Relaxed structures: GeO2

In GeO2, one O atom in 20 was replaced by N, P or S. All runs used one cell of 30 atoms, in which the atoms and the lattice relaxed.

N substituting for O in GeO2 (I41/amd), 1 in 20, spin-polarized, relaxed in PBEsol (Quantum ESPRESSO):
30
Lattice="-5.6079 -1.8657 -4.5524 -5.6079 -1.8657 4.5524 -1.8706 5.6011 -4.5524" pbc="T T T"
Ge -7.473 1.872 -6.831
O -7.477 1.887 -4.951
O -11.188 1.858 -4.932
Ge -5.608 -1.866 -4.551
Ge -9.344 1.871 -4.55
Ge -5.607 1.877 -4.553
O -5.611 0.009 -4.156
O -5.566 3.733 -4.16
O -9.347 0.002 -4.149
O -9.372 -1.862 -2.665
O -5.608 -1.866 -2.682
O -9.322 1.866 -2.665
O -5.622 1.863 -2.669
O -1.856 1.873 -2.669
Ge -9.347 0.002 -2.274
Ge -5.613 -0.003 -2.278
Ge -5.584 3.733 -2.276
O -11.216 0.014 -1.878
O -7.478 -0.01 -1.878
O -3.75 0.003 -1.884
O -3.729 3.733 -1.884
O -9.347 0.002 -0.399
O -5.609 -0.017 -0.399
O -1.898 0.011 -0.38
Ge -7.479 -0.007 -0.001
Ge -3.743 -0.002 0.002
O -7.52 -1.864 0.392
O -7.476 1.861 0.396
Ge -7.502 -1.864 2.276
N -5.608 -1.866 2.635

P substituting for O in GeO2 (I41/amd), 1 in 20, spin-polarized, relaxed in PBEsol (Quantum ESPRESSO):
30
Lattice="-5.824 -1.8618 -4.5617 -5.824 -1.8618 4.5617 -1.955 5.6265 -4.5617" pbc="T T T"
Ge -7.718 1.891 -6.797
O -9.593 1.95 -6.421
O -11.535 1.847 -4.969
O -7.748 1.958 -4.911
Ge -5.794 1.873 -4.56
Ge -5.824 -1.862 -4.539
Ge -9.707 1.908 -4.538
O -9.713 0.02 -4.16
O -5.637 3.743 -4.199
O -5.867 0.024 -4.117
O -5.824 -1.862 -2.678
O -9.61 -1.833 -2.669
O -9.816 1.874 -2.669
O -5.665 1.865 -2.675
O -2.114 1.9 -2.675
Ge -9.713 0.02 -2.284
Ge -5.537 3.736 -2.286
Ge -5.885 0.012 -2.235
O -11.667 -0.06 -1.866
O -4.01 -0.048 -1.859
O -7.76 0.101 -1.866
O -9.713 0.02 -0.439
O -2.068 0.055 -0.407
O -5.855 -0.055 -0.349
Ge -7.809 0.029 0.002
Ge -3.896 -0.005 0.024
O -7.966 -1.84 0.362
O -7.736 1.879 0.445
Ge -8.066 -1.833 2.275
P -5.824 -1.862 2.353

S substituting for O in GeO2 (I41/amd), 1 in 20, relaxed in PBEsol (Quantum ESPRESSO):
30
Lattice="-5.7603 -1.8536 -4.5735 -5.759 -1.8765 4.5811 -1.9241 5.617 -4.5916" pbc="T T T"
Ge -7.701 3.747 -9.135
Ge -7.642 1.904 -6.8
O -9.517 1.965 -6.438
O -11.468 1.89 -5.019
O -7.672 1.942 -4.92
Ge -9.635 1.911 -4.559
Ge -5.716 1.872 -4.583
O -9.607 0.025 -4.183
O -5.787 0.001 -4.171
O -5.622 3.759 -4.215
O -9.563 -1.824 -2.686
O -5.755 -1.84 -2.668
O -9.868 1.864 -2.713
O -5.496 1.857 -2.732
O -2.019 1.898 -2.683
Ge -9.614 0.045 -2.3
Ge -5.798 0.029 -2.271
Ge -5.536 3.791 -2.324
S -7.694 3.267 -2.138
O -11.539 -0.07 -1.859
O -3.93 -0.014 -1.852
O -7.677 0.096 -1.894
O -9.591 0.032 -0.45
O -5.791 -0.02 -0.38
O -1.996 0.064 -0.403
Ge -7.698 0.031 -0.007
Ge -3.858 0.009 0.015
O -7.831 -1.832 0.384
O -7.662 1.87 0.482
Ge -7.917 -1.798 2.286
